Crystal record: BaCaCoN2 (C2/m)

The starting structure is a calculated one, made by putting other elements into a structure from the Materials Project or the Crystallography Open Database and relaxing it with the learned potential PET-OMat.

Method
Our DFT code relaxed the cell in PBEsol, with our DFT code's soft PAW datasets, plane waves to 420 eV, Gaussian smearing of 0.1 eV. That geometry also served for r2SCAN (VASP) and MS1 (VASP). A copy was also relaxed with the machine-learned potential MACE-MPA-0.

Computing times, on virtual CPUs of a shared AMD EPYC server
Method | k-points | One run
PBEsol (our DFT code) | 7×7×5 | 65 s on 2 CPUs
r2SCAN (VASP) | 7×7×5 | not given
MS1 (VASP) | 7×7×5 | not given
HSE03 (our DFT code) | 4×4×3 | 2 min on 2 CPUs
HSE06 (our DFT code) | 4×4×3 | 2.5 min on 2 CPUs
HSE06 (VASP) | 4×4×3 | not given
MACE-MPA-0 | n/a | under 1 s on 1 CPU
PBEsol+DMFT (w2dynamics) | 8×8×8 | not given
One run is the wall time to compute the 10-atom cell from scratch, at fixed geometry with those k-points, plus any analysis of its bands, orbitals and charges, which differs between methods. DMFT's k-points and times are for primitive cells, which can have fewer atoms, and one run covers its bands and all the iterations of its loop.

MS1 is a meta-GGA “made simple”, with one fitted parameter. The density of states is a broadened average over interpolated bands, and can be 20% or more from the value at the Fermi level itself. Bulk BaCaCoN2 was computed with parallel spins. At its relaxed geometry under PBEsol, the lower of two antiparallel starts ends within 15 meV per magnetic atom, so the true order is left open.

Structure
data_BaCaCoN2
_symmetry_space_group_name_H-M 'C2/m'
_symmetry_Int_Tables_number 12
_cell_length_a 11.971
_cell_length_b 4.903
_cell_length_c 8.163
_cell_angle_alpha 90
_cell_angle_beta 130.33
_cell_angle_gamma 90
loop_
_atom_site_label
_atom_site_fract_x
_atom_site_fract_y
_atom_site_fract_z
N1 0.1876 0 0.779
N2 0.5093 0 0.1808
Ca1 0.3009 0 0.1596
Co1 0.6228 0 0.1089
Ba1 0.0838 0 0.3627

Properties
Property | Method and value
Formation energy (eV/atom) | PBEsol gives −0.622, MACE-MPA-0 gives −0.555
Bulk modulus (GPa) | PBEsol gives 60, MACE-MPA-0 gives 46
Density of states within 0.4 eV of E_F (states/eV per atom) | PBEsol gives 0.57, r2SCAN gives 0.47, MS1 gives 0.35
Shear modulus (GPa) | PBEsol gives 25, MACE-MPA-0 gives 21

Stability
At 0 K, PBEsol finds no imaginary vibration at the zone centre.